Relaxed structures from a DFT study of H on Se's site in Sb2Se3 (Pnma)

They can include metastable forms and reference structures, such as a clean host or a free molecule. Learned potentials proposed many of the starting structures, and made any amorphous part.

A periodic cell (HSb48Se71, charge -1), relaxed in r2SCAN+rVV10:
120
Lattice="0 11.9659 11.609 0 11.9659 -11.609 -12.0115 0 11.609" pbc="T T T"
Se -0.647 10.965 -7.333
Se -0.615 14.94 -7.302
Sb -1.743 8.954 -5.396
Sb -1.747 12.947 -5.365
Sb -6.36 10.895 -3.836
Se -2.527 6.968 -3.588
Se -2.52 10.945 -3.569
Se -2.515 14.945 -3.566
Se -8.546 10.906 -2.29
Sb -0.363 2.983 -2.038
Sb -0.356 6.963 -2.013
Sb -0.331 10.95 -2.007
Sb -0.333 14.941 -2.005
Sb -0.352 18.937 -2.014
Se -5.38 12.922 -1.572
Se -5.372 16.945 -1.551
Se -5.356 8.923 -1.513
Se -1.536 4.974 -0.659
Se -1.536 8.956 -0.651
Se -1.526 12.946 -0.663
Se -1.533 16.939 -0.661
Se -1.547 20.93 -0.673
Sb -7.742 8.923 -0.496
Sb -7.748 12.948 -0.51
Sb -4.282 15.031 0.32
Sb -4.313 19.017 0.307
Sb -4.265 10.893 0.408
Sb -4.243 6.942 0.489
Se -10.469 10.95 0.6
Se -6.654 14.96 1.402
Se -6.64 6.978 1.536
Se -6.654 10.967 1.451
Sb -11.596 12.957 1.962
Se -3.479 12.974 2.158
Se -3.534 16.964 2.16
Se -3.488 20.893 2.211
Se -3.418 5.018 2.296
Se -3.505 9.019 2.288
Se -9.506 8.969 3.505
Se -9.48 16.945 3.538
Se -9.43 12.954 3.561
Sb -5.657 13.007 3.565
Sb -5.623 4.971 3.773
Sb -5.668 16.943 3.776
Sb -5.651 20.927 3.77
Sb -5.744 8.97 3.86
Se -0.638 6.968 4.291
Se -0.645 10.955 4.269
Se -0.636 14.954 4.271
Se -0.638 18.935 4.272
Se -4.527 14.93 5.107
Se -4.458 2.969 5.169
Se -4.461 7.024 5.179
Se -4.634 11.095 5.158
Se -4.485 18.903 5.151
Se -4.472 22.869 5.169
Sb -10.223 7.009 5.331
Sb -10.285 10.945 5.332
Sb -10.258 18.956 5.343
Sb -10.247 14.985 5.358
H -7.833 11.885 6.119
Sb -1.736 4.965 6.217
Sb -1.76 8.951 6.214
Sb -1.765 12.953 6.219
Sb -1.735 16.954 6.191
Se -7.597 8.806 6.287
Se -7.538 0.928 6.406
Se -7.544 4.922 6.379
Se -7.537 16.8 6.406
Se -7.544 20.844 6.412
Se -11.373 4.971 7.27
Se -11.364 8.95 7.262
Sb -6.631 11.616 7.337
Se -11.371 12.941 7.298
Se -11.362 16.942 7.275
Sb -6.352 6.993 7.597
Sb -6.368 2.937 7.74
Sb -6.369 18.806 7.7
Sb -6.238 14.74 7.751
Se -2.524 6.964 8.028
Se -2.558 10.969 8.016
Se -2.54 14.942 8.02
Se -8.547 2.976 9.297
Se -8.523 7.01 9.276
Se -8.574 11.146 9.262
Se -8.431 14.923 9.309
Se -8.509 18.866 9.344
Sb -0.382 10.967 9.57
Se -5.32 9.047 10.04
Se -5.309 13.009 10.219
Se -5.286 16.956 10.2
Sb -7.714 9.022 11.01
Se -1.525 12.959 10.965
Sb -7.775 5.034 11.066
Sb -7.768 12.971 11.114
Sb -7.686 16.922 11.165
Sb -4.256 10.958 12.035
Sb -4.238 14.93 12.054
Se -10.446 2.993 12.213
Se -10.472 6.966 12.212
Se -10.472 10.948 12.215
Se -10.461 14.951 12.208
Se -10.485 18.946 12.212
Se -6.695 7.022 12.976
Se -6.623 10.951 13.109
Se -6.583 14.973 13.199
Sb -11.648 4.978 13.567
Sb -11.673 8.964 13.567
Sb -11.643 12.956 13.557
Sb -11.65 16.948 13.585
Sb -11.687 20.931 13.562
Se -3.43 12.926 13.873
Se -9.492 8.966 15.135
Se -9.476 12.951 15.131
Se -9.465 16.937 15.123
Sb -5.613 12.937 15.382
Sb -10.276 10.971 16.936
Sb -10.264 14.964 16.938
Se -11.384 8.972 18.877
Se -11.388 12.953 18.876

A periodic cell (HSb48Se71, atomic moments summing to 0.5 μB), relaxed in r2SCAN+rVV10:
120
Lattice="0 11.9659 11.609 0 11.9659 -11.609 -12.0115 0 11.609" pbc="T T T"
Se -0.625 10.966 -7.292
Se -0.601 14.947 -7.276
Sb -1.761 8.966 -5.352
Sb -1.736 12.959 -5.338
Sb -6.356 10.987 -3.832
Se -2.537 6.972 -3.551
Se -2.53 10.962 -3.542
Se -2.526 14.957 -3.548
Se -8.534 10.983 -2.267
Sb -0.371 2.985 -2.003
Sb -0.358 6.971 -1.99
Sb -0.341 10.962 -1.987
Sb -0.346 14.953 -1.988
Sb -0.357 18.949 -1.992
Se -5.363 8.984 -1.5
Se -5.369 12.969 -1.518
Se -5.363 16.94 -1.491
Se -1.531 4.978 -0.627
Se -1.531 8.962 -0.627
Se -1.531 12.958 -0.629
Se -1.534 16.953 -0.631
Se -1.535 20.943 -0.636
Sb -7.76 8.968 -0.48
Sb -7.751 12.976 -0.47
Sb -4.256 6.907 0.421
Sb -4.26 10.94 0.387
Sb -4.249 15.008 0.399
Sb -4.272 19.02 0.393
Se -10.455 10.963 0.626
Se -6.645 6.972 1.477
Se -6.619 10.975 1.495
Se -6.614 14.959 1.498
Sb -11.586 12.962 1.997
Se -3.461 4.982 2.239
Se -3.487 8.973 2.224
Se -3.471 12.962 2.227
Se -3.492 16.973 2.22
Se -3.474 20.952 2.228
Se -9.502 8.963 3.55
Se -9.419 12.955 3.599
Sb -5.649 12.982 3.639
Se -9.479 16.949 3.567
Sb -5.652 8.945 3.75
Sb -5.623 4.974 3.785
Sb -5.642 16.971 3.785
Sb -5.636 20.958 3.786
Se -0.645 6.976 4.307
Se -0.654 10.968 4.291
Se -0.656 14.957 4.301
Se -0.665 18.946 4.299
Se -4.538 14.953 5.149
Se -4.454 2.985 5.165
Se -4.477 6.982 5.174
Se -4.582 10.986 5.155
Se -4.474 18.964 5.166
Se -4.459 22.938 5.163
Sb -10.297 6.954 5.35
Sb -10.269 10.934 5.367
Sb -10.241 14.976 5.386
Sb -10.276 18.965 5.363
Sb -1.743 4.982 6.244
Sb -1.766 8.973 6.238
Sb -1.778 12.959 6.239
Sb -1.771 16.948 6.23
Se -7.544 1.004 6.417
Se -7.54 4.984 6.423
Se -7.594 8.843 6.394
H -7.548 11.925 6.429
Se -7.542 17.018 6.423
Se -7.54 20.964 6.418
Se -11.399 4.977 7.289
Se -11.387 8.963 7.3
Se -11.367 12.954 7.332
Se -11.373 16.952 7.301
Sb -6.516 10.978 7.493
Sb -6.438 14.993 7.682
Sb -6.364 2.988 7.775
Sb -6.33 6.953 7.763
Sb -6.343 18.991 7.761
Se -2.546 14.95 8.05
Se -2.531 6.977 8.051
Se -2.555 10.971 8.051
Se -8.53 2.997 9.347
Se -8.514 6.971 9.345
Se -8.568 10.999 9.305
Se -8.554 14.962 9.313
Se -8.518 18.958 9.35
Sb -0.375 10.972 9.594
Se -5.347 8.991 10.098
Se -5.346 12.979 10.122
Se -5.358 16.941 10.089
Se -1.52 12.961 10.999
Sb -7.756 5.028 11.15
Sb -7.731 9.01 11.125
Sb -7.763 12.964 11.09
Sb -7.73 16.943 11.162
Sb -4.272 10.991 11.998
Sb -4.277 14.911 11.989
Se -10.447 2.994 12.237
Se -10.469 6.971 12.237
Se -10.477 10.966 12.235
Se -10.475 14.963 12.231
Se -10.479 18.948 12.231
Se -6.653 7.001 13.069
Se -6.645 10.985 13.071
Se -6.639 14.961 13.092
Sb -11.643 4.98 13.594
Sb -11.66 8.971 13.59
Sb -11.658 12.965 13.58
Sb -11.668 16.95 13.584
Sb -11.662 20.942 13.581
Se -3.475 12.963 13.833
Se -9.488 8.979 15.158
Se -9.495 12.964 15.158
Se -9.492 16.947 15.154
Sb -5.63 12.967 15.403
Sb -10.286 10.973 16.96
Sb -10.284 14.956 16.962
Se -11.393 8.977 18.902
Se -11.404 12.966 18.897

A periodic cell (HSb24Se35, charge -1), relaxed in r2SCAN+rVV10:
60
Lattice="0 0 -11.609 0 -11.9659 0 -12.0115 0 0" pbc="T T T"
Sb -4.264 -0.882 -11.285
Sb -4.272 -8.886 -11.248
Sb -4.275 -4.926 -11.213
Se -10.468 -9.027 -10.893
Se -10.463 -5.057 -10.936
Se -10.426 -1.037 -10.906
Se -6.614 -8.915 -10.094
Se -6.655 -4.93 -10.13
Se -6.624 -0.913 -10.145
Sb -11.64 -3.04 -9.633
Sb -11.568 -10.992 -9.463
Sb -11.655 -7.054 -9.52
Se -3.458 -10.916 -9.391
Se -3.442 -6.923 -9.366
Se -3.454 -2.91 -9.392
Sb -5.654 -10.881 -7.99
Se -9.468 -7.038 -8.002
Se -9.486 -3.045 -8.022
Se -9.363 -11.009 -7.918
Sb -5.606 -6.898 -7.85
Sb -5.588 -2.933 -7.834
Se -0.702 -9.018 -7.321
Se -0.666 -5.011 -7.277
Se -0.578 -1.023 -7.239
Se -4.676 -8.936 -6.399
Se -4.438 -4.907 -6.417
Se -4.554 -0.883 -6.419
Sb -10.285 -5.073 -6.233
Sb -10.226 -1.126 -6.172
Sb -10.121 -9.079 -6.109
Sb -1.685 -10.939 -5.389
Sb -1.721 -7.029 -5.401
Se -7.616 -6.693 -5.253
Sb -1.76 -2.994 -5.298
Se -7.534 -3.032 -5.165
H -7.354 -11.86 -4.952
Sb -7.213 -9.135 -4.462
Se -11.324 -10.993 -4.26
Se -11.377 -7.01 -4.278
Se -11.373 -3.026 -4.272
Sb -6.386 -0.978 -3.992
Sb -6.287 -4.949 -3.797
Se -2.508 -8.995 -3.558
Se -2.489 -5.003 -3.534
Se -2.472 -0.993 -3.518
Se -8.527 -0.94 -2.275
Se -8.76 -8.905 -2.246
Se -8.499 -4.93 -2.235
Sb -0.357 -8.966 -1.962
Sb -0.332 -4.993 -1.965
Sb -0.321 -0.975 -1.94
Se -5.354 -10.853 -1.52
Se -5.352 -6.972 -1.518
Se -5.338 -2.939 -1.451
Se -1.515 -10.962 -0.573
Se -1.528 -6.963 -0.605
Se -1.499 -2.969 -0.592
Sb -7.757 -10.927 -0.536
Sb -7.747 -6.947 -0.511
Sb -7.727 -2.94 -0.421

A periodic cell (HSb24Se35, charge +1), relaxed in HSE06:
60
Lattice="0 0 -11.609 0 -11.9659 0 -12.0115 0 0" pbc="T T T"
Sb -4.307 -8.959 -11.313
Sb -4.216 -5.059 -11.069
Sb -4.229 -0.968 -11.119
Se -10.449 -9 -10.965
Se -10.464 -5.003 -10.963
Se -10.437 -1.049 -10.973
Se -6.616 -8.989 -10.165
Se -6.664 -4.921 -10.214
Se -6.614 -1.03 -10.133
Sb -11.544 -11.004 -9.61
Sb -11.625 -7.018 -9.623
Sb -11.62 -3.011 -9.629
Se -3.474 -10.977 -9.409
Se -3.512 -6.977 -9.379
Se -3.475 -2.993 -9.323
Se -9.459 -10.984 -7.977
Sb -5.637 -10.977 -7.979
Se -9.534 -6.991 -8.02
Se -9.515 -3.004 -7.998
Sb -5.656 -6.958 -7.767
Sb -5.624 -2.939 -7.785
Se -0.642 -8.979 -7.297
Se -0.652 -4.985 -7.276
Se -0.614 -0.983 -7.266
Se -4.532 -8.975 -6.516
Se -4.491 -4.99 -6.433
Se -4.619 -0.907 -6.427
Sb -10.319 -8.961 -6.242
Sb -10.319 -5.001 -6.221
Sb -10.286 -1.041 -6.222
Sb -1.747 -10.957 -5.351
Sb -1.754 -6.95 -5.367
Sb -1.743 -2.974 -5.397
Se -7.595 -7.038 -5.23
Se -7.481 -3.118 -5.088
H -7.276 -10.192 -4.904
Se -11.42 -10.963 -4.291
Se -11.411 -6.986 -4.324
Se -11.409 -2.997 -4.335
Sb -6.407 -9.012 -3.953
Sb -6.378 -5.142 -3.863
Se -2.529 -8.961 -3.574
Se -2.505 -4.967 -3.59
Se -2.523 -0.996 -3.582
Sb -6.327 -1.322 -3.504
Se -8.496 -9.011 -2.272
Se -8.567 -0.945 -2.292
Se -8.517 -5.077 -2.24
Sb -0.404 -8.95 -2.022
Sb -0.399 -4.952 -1.994
Sb -0.407 -0.97 -1.994
Se -5.432 -2.988 -1.637
Se -5.352 -10.983 -1.48
Se -5.338 -6.969 -1.419
Se -1.517 -10.941 -0.625
Se -1.538 -6.937 -0.641
Se -1.542 -2.964 -0.633
Sb -7.73 -10.984 -0.467
Sb -7.75 -7.065 -0.48
Sb -7.766 -3.133 -0.434

A periodic cell (HSb24Se35, net moment 1 μB), relaxed in HSE06:
60
Lattice="0 0 -11.609 0 -11.9659 0 -12.0115 0 0" pbc="T T T"
Sb -4.284 -1.001 -11.262
Sb -4.277 -8.966 -11.246
Sb -4.26 -4.972 -11.197
Se -10.449 -8.994 -10.938
Se -10.474 -5.024 -10.941
Se -10.46 -1.034 -10.938
Se -6.635 -4.965 -10.17
Se -6.594 -8.95 -10.12
Se -6.598 -0.973 -10.134
Sb -11.575 -10.995 -9.596
Sb -11.639 -7.011 -9.61
Sb -11.647 -3.015 -9.614
Se -3.453 -10.958 -9.428
Se -3.471 -6.938 -9.403
Se -3.478 -2.987 -9.411
Se -9.475 -10.972 -7.968
Sb -5.589 -10.915 -7.99
Se -9.532 -6.985 -7.995
Se -9.542 -3.001 -8.013
Sb -5.604 -2.973 -7.862
Sb -5.569 -6.946 -7.823
Se -0.658 -4.974 -7.262
Se -0.641 -0.985 -7.274
Se -0.627 -8.968 -7.244
Se -4.504 -8.96 -6.474
Se -4.6 -0.942 -6.452
Se -4.472 -4.932 -6.429
Sb -10.294 -8.951 -6.21
Sb -10.315 -4.993 -6.223
Sb -10.313 -1.031 -6.234
Sb -1.741 -6.948 -5.371
Sb -1.749 -10.938 -5.33
Sb -1.757 -2.971 -5.345
Se -7.519 -6.964 -5.157
Se -7.586 -3.136 -5.21
H -7.597 -0.106 -5.149
Se -11.405 -10.966 -4.283
Se -11.398 -6.974 -4.317
Se -11.41 -2.984 -4.309
Sb -6.558 -1.001 -4.109
Sb -6.436 -8.959 -3.854
Sb -6.34 -5.008 -3.851
Se -2.504 -8.951 -3.56
Se -2.49 -4.969 -3.566
Se -2.512 -0.978 -3.552
Se -8.526 -8.971 -2.258
Se -8.557 -0.951 -2.274
Se -8.475 -4.976 -2.227
Sb -0.377 -8.938 -1.988
Sb -0.37 -4.945 -1.978
Sb -0.369 -0.954 -2.008
Se -5.351 -10.933 -1.47
Se -5.361 -6.984 -1.495
Se -5.352 -2.95 -1.489
Se -1.497 -10.925 -0.62
Se -1.519 -6.934 -0.63
Se -1.514 -2.952 -0.634
Sb -7.745 -10.964 -0.516
Sb -7.715 -2.965 -0.493
Sb -7.71 -6.939 -0.441

A periodic cell (HSb24Se35, charge -1), relaxed in HSE06:
60
Lattice="0 0 -11.609 0 -11.9659 0 -12.0115 0 0" pbc="T T T"
Sb -4.27 -8.91 -11.218
Sb -4.281 -1.061 -11.157
Sb -4.298 -4.934 -11.148
Se -10.446 -8.994 -10.942
Se -10.492 -5.015 -10.936
Se -10.493 -1.049 -10.936
Se -6.579 -8.901 -10.068
Se -6.678 -4.928 -10.133
Se -6.621 -1.002 -10.086
Sb -11.578 -10.993 -9.598
Sb -11.625 -7.008 -9.586
Sb -11.691 -3.024 -9.599
Se -3.449 -10.96 -9.398
Se -3.474 -6.912 -9.348
Se -3.518 -2.971 -9.302
Se -9.474 -10.969 -7.985
Sb -5.607 -10.895 -8.012
Se -9.509 -6.98 -8.009
Se -9.553 -2.998 -8.032
Sb -5.598 -6.965 -7.802
Sb -5.717 -2.988 -7.723
Se -0.609 -8.968 -7.251
Se -0.622 -4.981 -7.259
Se -0.644 -0.981 -7.294
Se -4.489 -8.976 -6.47
Se -4.464 -4.958 -6.407
Se -4.661 -0.863 -6.413
Sb -10.272 -8.904 -6.205
Sb -10.225 -4.925 -6.204
Sb -10.313 -1.007 -6.248
Sb -1.707 -6.957 -5.4
Sb -1.739 -3.006 -5.368
H -7.847 -0.163 -5.424
Sb -1.745 -10.951 -5.317
Se -7.588 -3.277 -5.297
Se -7.513 -7.232 -5.169
Se -11.394 -10.975 -4.284
Se -11.379 -6.98 -4.314
Se -11.388 -2.99 -4.331
Sb -6.613 -0.404 -4.233
Sb -6.394 -5.13 -4.024
Sb -6.255 -9.253 -3.801
Se -2.489 -8.958 -3.563
Se -2.464 -4.976 -3.579
Se -2.502 -0.992 -3.563
Se -8.419 -9.025 -2.273
Se -8.487 -5.002 -2.27
Se -8.552 -0.833 -2.283
Sb -0.362 -8.935 -1.995
Sb -0.364 -4.948 -1.962
Sb -0.37 -0.95 -1.992
Se -5.313 -2.951 -1.493
Se -5.326 -10.927 -1.356
Se -5.307 -6.942 -1.421
Se -1.504 -10.924 -0.631
Se -1.531 -6.938 -0.646
Sb -7.691 -2.953 -0.593
Se -1.531 -2.958 -0.637
Sb -7.752 -10.96 -0.469
Sb -7.69 -6.934 -0.486

A periodic cell (HSb24Se35, charge +1), relaxed in DD-RSH-CAM:
60
Lattice="0 0 -11.609 0 -11.9659 0 -12.0115 0 0" pbc="T T T"
Sb -4.293 -8.955 -11.299
Sb -4.219 -5.063 -11.066
Sb -4.225 -0.976 -11.129
Se -10.447 -9 -10.971
Se -10.467 -5.009 -10.975
Se -10.434 -1.053 -10.978
Se -6.623 -8.99 -10.173
Se -6.673 -4.924 -10.207
Se -6.614 -1.024 -10.129
Sb -11.554 -11.004 -9.616
Sb -11.641 -7.018 -9.629
Sb -11.635 -3.018 -9.639
Se -3.469 -10.979 -9.409
Se -3.495 -6.985 -9.372
Se -3.466 -2.989 -9.321
Se -9.45 -10.985 -7.989
Sb -5.646 -10.967 -7.985
Se -9.543 -6.996 -8.021
Se -9.524 -2.997 -8.001
Sb -5.668 -6.96 -7.772
Sb -5.633 -2.942 -7.786
Se -0.641 -8.971 -7.299
Se -0.651 -4.986 -7.28
Se -0.612 -0.99 -7.268
Se -4.537 -8.969 -6.499
Se -4.492 -4.996 -6.427
Se -4.625 -0.9 -6.425
Sb -10.311 -8.971 -6.24
Sb -10.31 -4.999 -6.223
Sb -10.276 -1.032 -6.217
Sb -1.751 -10.955 -5.355
Sb -1.764 -6.945 -5.365
Sb -1.753 -2.982 -5.396
Se -7.589 -7.05 -5.239
Se -7.481 -3.113 -5.092
H -7.254 -10.211 -4.901
Se -11.422 -10.964 -4.281
Se -11.412 -6.989 -4.327
Se -11.41 -2.993 -4.335
Sb -6.394 -9.022 -3.943
Sb -6.373 -5.145 -3.862
Se -2.527 -8.961 -3.569
Se -2.515 -4.967 -3.578
Se -2.519 -0.995 -3.58
Sb -6.317 -1.308 -3.505
Se -8.504 -9.003 -2.271
Se -8.575 -0.959 -2.294
Se -8.531 -5.068 -2.247
Sb -0.388 -8.947 -2.022
Sb -0.387 -4.951 -1.996
Sb -0.393 -0.969 -1.988
Se -5.425 -2.993 -1.635
Se -5.347 -10.983 -1.483
Se -5.331 -6.964 -1.418
Se -1.517 -10.936 -0.618
Se -1.539 -6.933 -0.636
Se -1.545 -2.963 -0.628
Sb -7.735 -10.98 -0.474
Sb -7.753 -7.052 -0.481
Sb -7.772 -3.126 -0.436

A periodic cell (HSb24Se35, net moment 1 μB), relaxed in DD-RSH-CAM:
60
Lattice="0 0 -11.609 0 -11.9659 0 -12.0115 0 0" pbc="T T T"
Sb -4.28 -1.005 -11.262
Sb -4.269 -8.964 -11.247
Sb -4.259 -4.969 -11.195
Se -10.447 -8.998 -10.944
Se -10.472 -5.025 -10.946
Se -10.459 -1.035 -10.945
Se -6.645 -4.967 -10.163
Se -6.599 -8.951 -10.12
Se -6.606 -0.966 -10.132
Sb -11.582 -10.997 -9.595
Sb -11.652 -7.013 -9.617
Sb -11.658 -3.015 -9.62
Se -3.449 -10.959 -9.42
Se -3.46 -6.938 -9.394
Se -3.459 -2.977 -9.401
Se -9.462 -10.972 -7.973
Sb -5.601 -10.915 -7.995
Se -9.533 -6.987 -8.003
Se -9.546 -3.002 -8.013
Sb -5.61 -2.973 -7.869
Sb -5.579 -6.945 -7.826
Se -0.656 -4.971 -7.266
Se -0.638 -0.989 -7.276
Se -0.627 -8.967 -7.242
Se -4.505 -8.963 -6.47
Se -4.469 -4.931 -6.425
Se -4.598 -0.939 -6.445
Sb -10.282 -8.955 -6.208
Sb -10.306 -4.996 -6.218
Sb -10.303 -1.025 -6.229
Sb -1.751 -6.944 -5.371
Sb -1.754 -10.946 -5.33
Sb -1.765 -2.97 -5.347
Se -7.523 -6.971 -5.157
Se -7.585 -3.128 -5.212
H -7.584 -0.099 -5.157
Se -11.403 -10.962 -4.278
Se -11.399 -6.979 -4.316
Se -11.409 -2.985 -4.309
Sb -6.549 -0.987 -4.102
Sb -6.432 -8.978 -3.859
Sb -6.337 -5.005 -3.851
Se -2.501 -8.953 -3.558
Se -2.494 -4.965 -3.556
Se -2.518 -0.982 -3.542
Se -8.544 -8.966 -2.269
Se -8.576 -0.957 -2.274
Se -8.495 -4.974 -2.232
Sb -0.364 -8.937 -1.985
Sb -0.358 -4.946 -1.977
Sb -0.356 -0.954 -2.008
Se -5.341 -10.932 -1.466
Se -5.356 -6.987 -1.503
Se -5.343 -2.953 -1.496
Se -1.498 -10.926 -0.611
Se -1.526 -6.932 -0.625
Se -1.516 -2.951 -0.63
Sb -7.749 -10.961 -0.528
Sb -7.714 -2.965 -0.496
Sb -7.718 -6.938 -0.445

A periodic cell (HSb24Se35, charge -1), relaxed in DD-RSH-CAM:
60
Lattice="0 0 -11.609 0 -11.9659 0 -12.0115 0 0" pbc="T T T"
Sb -4.257 -8.91 -11.219
Sb -4.295 -4.934 -11.154
Sb -4.275 -1.058 -11.165
Se -10.444 -8.996 -10.947
Se -10.499 -5.017 -10.942
Se -10.497 -1.051 -10.945
Se -6.578 -8.902 -10.072
Se -6.675 -4.934 -10.119
Se -6.622 -0.996 -10.084
Sb -11.591 -10.994 -9.605
Sb -11.638 -7.009 -9.584
Sb -11.711 -3.025 -9.599
Se -3.441 -10.96 -9.399
Se -3.472 -6.916 -9.347
Se -3.511 -2.975 -9.303
Se -9.47 -10.968 -7.99
Sb -5.613 -10.892 -8.018
Se -9.503 -6.978 -8.013
Se -9.554 -2.997 -8.04
Sb -5.603 -6.964 -7.796
Sb -5.722 -2.991 -7.733
Se -0.612 -8.967 -7.252
Se -0.623 -4.977 -7.268
Se -0.65 -0.981 -7.299
Se -4.489 -8.977 -6.457
Se -4.466 -4.955 -6.399
Se -4.678 -0.856 -6.403
Sb -10.311 -1.01 -6.252
Sb -10.267 -8.908 -6.206
Sb -10.219 -4.93 -6.209
Sb -1.712 -6.953 -5.39
Sb -1.743 -3.004 -5.361
H -7.864 -0.172 -5.438
Sb -1.748 -10.95 -5.313
Se -7.591 -3.272 -5.309
Se -7.508 -7.229 -5.175
Se -11.386 -10.972 -4.276
Se -11.372 -6.979 -4.307
Se -11.383 -2.986 -4.325
Sb -6.607 -0.432 -4.242
Sb -6.388 -5.124 -4.024
Sb -6.237 -9.251 -3.808
Se -2.488 -8.955 -3.554
Se -2.467 -4.975 -3.569
Se -2.503 -0.991 -3.554
Se -8.419 -9.024 -2.284
Se -8.494 -5 -2.275
Se -8.561 -0.844 -2.28
Sb -0.344 -8.93 -1.989
Sb -0.346 -4.942 -1.955
Sb -0.351 -0.949 -1.989
Se -5.318 -2.955 -1.489
Se -5.325 -10.932 -1.362
Se -5.31 -6.942 -1.43
Se -1.497 -10.918 -0.624
Se -1.525 -6.932 -0.635
Sb -7.707 -2.955 -0.586
Se -1.531 -2.952 -0.629
Sb -7.759 -10.959 -0.465
Sb -7.7 -6.94 -0.488
